Relaxed structures: InGa4AlSb6

One point defect at a time was put into InGa4AlSb6: Sb vacancy (next to 4 Ga); Cu interstitial. The perfect cell has 24 atoms. Its lattice was held, and the atoms relaxed.

InGa4AlSb6 (R3), relaxed in r2SCAN:
{"group": "R3", "cell": {"a": 7.578, "c": 21.662}, "sites": [["Al", "3a", 0, 0, 0.4982], ["Ga", "3a", 0, 0, 0.8353], ["Ga", "9b", 0, 0.3294, 0.6667], ["In", "3a", 0, 0, 0.1666], ["Sb", "3a", 0, 0, 0.2961], ["Sb", "3a", 0, 0, 0.6226], ["Sb", "3a", 0, 0, 0.9595], ["Sb", "9b", 0.0168, 0.3375, 0.4565]]}

A neutral Sb vacancy (next to 4 Ga) in InGa4AlSb6 (R3), 24-atom cell, relaxed in PBEsol:
23
Lattice="-3.7754 -6.5391 0 -3.7754 6.5391 0 0 -4.3594 -14.3752" pbc="T T T"
Ga -5.003 -8.722 -14.349
Sb -3.82 -2.233 -13.683
Sb -3.749 2.131 -13.507
Sb -3.806 -6.544 -13.347
In -3.715 -2.238 -10.861
Ga -3.627 2.26 -10.761
Al -3.766 -6.396 -10.614
Sb -4.965 0.132 -9.893
Sb -1.11 -2.145 -9.816
Sb -5.028 -4.299 -9.498
Ga -5.151 0.476 -7.28
Ga -1.566 -2.224 -7.118
Ga -4.635 -3.866 -6.637
Sb -3.851 -6.511 -6.399
Sb -3.609 2.369 -6.205
Ga -3.902 -2.533 -4.179
In -3.828 -6.737 -3.594
Al -3.84 2.007 -3.549
Sb -1.538 -2.441 -2.765
Sb -4.911 -0.334 -2.838
Sb -5.102 -4.403 -2.646
Ga -5.025 -0.128 -0.15
Ga -1.364 -2.197 -0.063

A neutral Cu interstitial in InGa4AlSb6 (R3), 24-atom cell, relaxed in PBEsol:
25
Lattice="-3.7754 -6.5391 0 -3.7754 6.5391 0 0 -4.3594 -14.3752" pbc="T T T"
Ga -5.144 -4.281 -14.345
Ga -1.312 -2.103 -14.317
Sb -3.874 -2.13 -13.544
Sb -3.855 2.27 -13.46
Sb -3.913 -6.476 -13.403
Cu -5.618 -0.808 -12.078
Ga -3.798 2.271 -10.794
Al -3.816 -6.489 -10.672
In -3.787 -2.161 -10.662
Sb -5.163 -4.397 -9.783
Sb -1.164 -2.148 -9.77
Sb -5.085 0.224 -9.723
Ga -5.153 -4.367 -7.123
Ga -1.337 -2.216 -7.113
Ga -5.117 -0.007 -7.028
Sb -3.888 -6.549 -6.344
Sb -3.859 -2.21 -6.27
Sb -3.86 2.179 -6.198
Ga -3.889 -2.176 -3.593
In -3.88 -6.523 -3.544
Al -3.866 2.181 -3.508
Sb -5.167 -4.239 -2.596
Sb -1.445 -2.258 -2.631
Sb -5.027 -0.016 -2.621
Ga -1.369 -2.062 -0.005

A neutral Cu interstitial in InGa4AlSb6 (R3), 24-atom cell, relaxed in r2SCAN:
25
Lattice="-3.789 -6.5628 0 -3.789 6.5628 0 0 -4.3752 -14.4413" pbc="T T T"
Ga -5.16 -4.298 -14.412
Ga -1.317 -2.113 -14.389
Sb -3.885 -2.144 -13.601
Sb -3.926 -6.503 -13.469
Sb -3.866 2.28 -13.517
Cu -5.641 -0.815 -12.142
Ga -3.819 2.272 -10.833
Al -3.841 -6.52 -10.731
In -3.806 -2.18 -10.712
Sb -5.185 -4.425 -9.824
Sb -1.175 -2.158 -9.813
Sb -5.117 0.213 -9.777
Ga -5.165 -4.379 -7.153
Ga -1.338 -2.215 -7.144
Ga -5.132 -0.001 -7.068
Sb -3.895 -6.567 -6.367
Sb -3.871 -2.21 -6.293
Sb -3.871 2.192 -6.228
In -3.893 -6.543 -3.558
Ga -3.9 -2.178 -3.601
Al -3.881 2.195 -3.531
Sb -5.189 -4.25 -2.611
Sb -1.446 -2.265 -2.637
Sb -5.042 -0.007 -2.632
Ga -1.365 -2.072 -0.003
